Tetragonal CdCoC4N4Se4 from first principles

This crystal was built from HgCoC4N4Se4 (I-4) by replacing Hg by Cd.

PBEsol: plane-wave DFT (our DFT code), gave the structure
G0W0@r2SCAN: many-body GW (VASP), at the PBEsol geometry

Computing times, on virtual CPUs of a shared AMD EPYC server
Method | k-points | One run
PBEsol (our DFT code) | 7×7×7 | 2.3 min on 2 CPUs
r2SCAN (VASP) | 7×7×7 | not given
TASK (VASP) | 7×7×7 | not given
HISS (our DFT code) | 7×7×7 | 2.9 min on 16 CPUs
HSE06 (our DFT code) | 7×7×7 | 2.9 min on 16 CPUs
G0W0@r2SCAN (VASP) | 3×3×3 | not given
evGW@r2SCAN (VASP) | 2×2×2 | not given
PBEsol+DMFT (w2dynamics) | 8×8×8 | not given
One run is the wall time to compute the 14-atom cell from scratch, at fixed geometry with those k-points, plus any analysis of its bands, orbitals and charges, which differs between methods. DMFT's k-points and times are for primitive cells, which can have fewer atoms, and one run covers its bands and all the iterations of its loop.

The G0W0@r2SCAN gap is rough, as its basis and k-mesh aren't fully converged. The formation energy's elemental references include diamond-cubic C. Bulk CdCoC4N4Se4 was computed with parallel spins. At its relaxed geometry under PBEsol, the lower of two antiparallel starts ends within 15 meV per magnetic atom, so the true order is left open.

The crystal is tetragonal (I-4). Its primitive cell in extended XYZ format, in Å:
14
Lattice="5.5685 5.5685 -2.4178 -5.5685 -5.5685 -2.4178 -5.5685 5.5685 2.4178" pbc="T T T"
C -3.166 0.726 -0.527
C -4.842 -2.402 -1.891
C -7.971 -0.726 -0.527
C -6.295 2.402 -1.891
N -4.093 0.438 0.132
N -5.131 -1.475 -2.55
N -1.475 5.131 -2.286
N -0.438 7.044 -0.132
Co 0 5.568 -1.209
Se -1.774 1.217 -1.556
Se 1.217 1.774 -3.279
Se -3.794 4.352 0.862
Se -6.785 3.794 -0.862
Cd 0 0 0

At 0 K, the machine-learned potential MACE-MPA-0 finds no imaginary vibration at the zone centre. In PBEsol it is unstable against its elements.

Method | Band gap (eV) | Formation energy (eV/atom) | Spin moment per atom (μB) | Volume per atom (Å³)
PBEsol | 0.89 | 0.306 | 0.21 | 21.42
G0W0@r2SCAN | 3.63 | n/a | n/a | n/a

In PBEsol the valence edge is mainly Co d and Se p; the conduction edge is mainly Co d. evGW@r2SCAN tends to overestimate gaps. The self-consistent evGW@r2SCAN in the program VASP gives a band gap of 4.75 eV. The machine-learned potential MACE-MPA-0 disagrees on the volume per atom, giving 26.07 Å³. Dynamical mean-field theory (PBEsol+DMFT in w2dynamics; U = 8.1 eV and J = 0.88 eV on Co d; a static U of 6 eV on N p and 3 eV on Se p) describes the paramagnet at 600 K. Such results depend on U and J, and a gap is typically 0.6 eV off. The paramagnet is an insulator, whose states are 24% Co d just below the gap and 65% just above. It has a gap of about 2.9 eV and unscreened d moments of up to 2.7 μB.